Relaxed structures: NbRh

In NbRh, every Nb atom was replaced by Mo, Hf or Ta. Each began in the structure of NbRh, and the atoms and the lattice relaxed within its symmetry.

NbRh (Pmma), relaxed in r2SCAN (our DFT code):
{"group": "Pmma", "cell": {"a": 13.683, "b": 2.842, "c": 4.826}, "sites": [["Nb", "2e", 0.25, 0, 0.0465], ["Nb", "4i", 0.0845, 0, 0.6706], ["Rh", "2f", 0.25, 0.5, 0.5352], ["Rh", "4j", 0.0828, 0.5, 0.1724]]}

NbRh (Pmma), relaxed in SOGGA (VASP):
{"group": "Pmma", "cell": {"a": 13.548, "b": 2.815, "c": 4.779}, "sites": [["Nb", "2e", 0.25, 0, 0.0421], ["Nb", "4i", 0.0844, 0, 0.6703], ["Rh", "2f", 0.25, 0.5, 0.5327], ["Rh", "4j", 0.0829, 0.5, 0.1723]]}

NbRh (Pmma), relaxed in HSE06 (our DFT code):
{"group": "Pmma", "cell": {"a": 13.609, "b": 2.826, "c": 4.81}, "sites": [["Nb", "2e", 0.25, 0, 0.0484], ["Nb", "4i", 0.085, 0, 0.6709], ["Rh", "2f", 0.25, 0.5, 0.5346], ["Rh", "4j", 0.0827, 0.5, 0.1732]]}

NbRh (Pmma), relaxed in HSEsol (our DFT code):
{"group": "Pmma", "cell": {"a": 13.517, "b": 2.806, "c": 4.777}, "sites": [["Nb", "2e", 0.25, 0, 0.0468], ["Nb", "4i", 0.0849, 0, 0.6708], ["Rh", "2f", 0.25, 0.5, 0.5337], ["Rh", "4j", 0.0827, 0.5, 0.1731]]}

MoRh (Pmma), relaxed in r2SCAN (our DFT code):
{"group": "Pmma", "cell": {"a": 13.328, "b": 2.727, "c": 4.782}, "sites": [["Mo", "2e", 0.25, 0, 0.9984], ["Mo", "4i", 0.0839, 0, 0.6596], ["Rh", "2f", 0.25, 0.5, 0.5018], ["Rh", "4j", 0.0846, 0.5, 0.1597]]}

MoRh (Pmma), relaxed in PBEsol (our DFT code):
{"group": "Pmma", "cell": {"a": 13.257, "b": 2.713, "c": 4.755}, "sites": [["Mo", "2e", 0.25, 0, 0.9986], ["Mo", "4i", 0.0838, 0, 0.66], ["Rh", "2f", 0.25, 0.5, 0.5017], ["Rh", "4j", 0.0847, 0.5, 0.1599]]}

MoRh (Pmma), relaxed in SOGGA (VASP):
{"group": "Pmma", "cell": {"a": 13.225, "b": 2.706, "c": 4.741}, "sites": [["Mo", "2e", 0.25, 0, 0.9991], ["Mo", "4i", 0.0838, 0, 0.6601], ["Rh", "2f", 0.25, 0.5, 0.5018], ["Rh", "4j", 0.0847, 0.5, 0.1601]]}

MoRh (Pmma), relaxed in HSE06 (our DFT code):
{"group": "Pmma", "cell": {"a": 13.274, "b": 2.709, "c": 4.749}, "sites": [["Mo", "2e", 0.25, 0, 0.0004], ["Mo", "4i", 0.0839, 0, 0.6585], ["Rh", "2f", 0.25, 0.5, 0.5042], ["Rh", "4j", 0.0846, 0.5, 0.1597]]}

MoRh (Pmma), relaxed in HSEsol (our DFT code):
{"group": "Pmma", "cell": {"a": 13.19, "b": 2.692, "c": 4.718}, "sites": [["Mo", "2e", 0.25, 0, 0.0007], ["Mo", "4i", 0.0839, 0, 0.6587], ["Rh", "2f", 0.25, 0.5, 0.5039], ["Rh", "4j", 0.0846, 0.5, 0.1599]]}

HfRh (Pmma), relaxed in PBEsol (our DFT code):
{"group": "Pmma", "cell": {"a": 13.927, "b": 3.101, "c": 4.687}, "sites": [["Hf", "2e", 0.25, 0, 0.2073], ["Hf", "4i", 0.0848, 0, 0.7413], ["Rh", "2f", 0.25, 0.5, 0.6884], ["Rh", "4j", 0.0799, 0.5, 0.2467]]}

HfRh (Pmma), relaxed in SOGGA (VASP):
{"group": "Pmma", "cell": {"a": 13.866, "b": 3.091, "c": 4.663}, "sites": [["Hf", "2e", 0.25, 0, 0.2062], ["Hf", "4i", 0.0848, 0, 0.7399], ["Rh", "2f", 0.25, 0.5, 0.6879], ["Rh", "4j", 0.0802, 0.5, 0.2445]]}

HfRh (Pmma), relaxed in HSE06 (our DFT code):
{"group": "Pmma", "cell": {"a": 13.785, "b": 3.078, "c": 4.894}, "sites": [["Hf", "2e", 0.25, 0, 0.1957], ["Hf", "4i", 0.0868, 0, 0.7416], ["Rh", "2f", 0.25, 0.5, 0.6446], ["Rh", "4j", 0.0772, 0.5, 0.2586]]}

HfRh (Pmma), relaxed in HSEsol (our DFT code):
{"group": "Pmma", "cell": {"a": 13.681, "b": 3.049, "c": 4.853}, "sites": [["Hf", "2e", 0.25, 0, 0.1942], ["Hf", "4i", 0.0867, 0, 0.7423], ["Rh", "2f", 0.25, 0.5, 0.6463], ["Rh", "4j", 0.0774, 0.5, 0.259]]}

TaRh (Pmma), relaxed in SOGGA (VASP):
{"group": "Pmma", "cell": {"a": 13.594, "b": 2.827, "c": 4.772}, "sites": [["Rh", "2f", 0.25, 0.5, 0.5399], ["Rh", "4j", 0.0822, 0.5, 0.1756], ["Ta", "2e", 0.25, 0, 0.0531], ["Ta", "4i", 0.0852, 0, 0.6748]]}

TaRh (Pmma), relaxed in HSE06 (our DFT code):
{"group": "Pmma", "cell": {"a": 13.695, "b": 2.837, "c": 4.798}, "sites": [["Rh", "2f", 0.25, 0.5, 0.5475], ["Rh", "4j", 0.0815, 0.5, 0.1808], ["Ta", "2e", 0.25, 0, 0.068], ["Ta", "4i", 0.0862, 0, 0.6801]]}

TaRh (Pmma), relaxed in HSEsol (our DFT code):
{"group": "Pmma", "cell": {"a": 13.594, "b": 2.818, "c": 4.765}, "sites": [["Rh", "2f", 0.25, 0.5, 0.5457], ["Rh", "4j", 0.0816, 0.5, 0.1799], ["Ta", "2e", 0.25, 0, 0.0651], ["Ta", "4i", 0.086, 0, 0.6791]]}

HfRh (Pmma), held on the lattice of NbRh, relaxed in r2SCAN (our DFT code):
{"group": "Pmma", "cell": {"a": 4.561, "b": 2.842, "c": 4.826}, "sites": [["Hf", "2e", 0.25, 0, 0.2248], ["Rh", "2f", 0.25, 0.5, 0.7074]]}

HfRh (Pmma), held on the lattice of NbRh, relaxed in PBEsol (our DFT code):
{"group": "Pmma", "cell": {"a": 4.53, "b": 2.824, "c": 4.796}, "sites": [["Hf", "2e", 0.25, 0, 0.7761], ["Rh", "2f", 0.25, 0.5, 0.2918]]}

HfRh (Pmma), held on the lattice of NbRh, relaxed in SOGGA (VASP):
{"group": "Pmma", "cell": {"a": 4.516, "b": 2.815, "c": 4.779}, "sites": [["Hf", "2e", 0.25, 0, 0.2238], ["Rh", "2f", 0.25, 0.5, 0.7078]]}

HfRh (Pmma), held on the lattice of NbRh, relaxed in HSE06 (our DFT code):
{"group": "Pmma", "cell": {"a": 4.536, "b": 2.827, "c": 4.81}, "sites": [["Hf", "2e", 0.25, 0, 0.2249], ["Rh", "2f", 0.25, 0.5, 0.7049]]}

HfRh (Pmma), held on the lattice of NbRh, relaxed in HSEsol (our DFT code):
{"group": "Pmma", "cell": {"a": 4.505, "b": 2.807, "c": 4.777}, "sites": [["Hf", "2e", 0.25, 0, 0.2242], ["Rh", "2f", 0.25, 0.5, 0.7046]]}
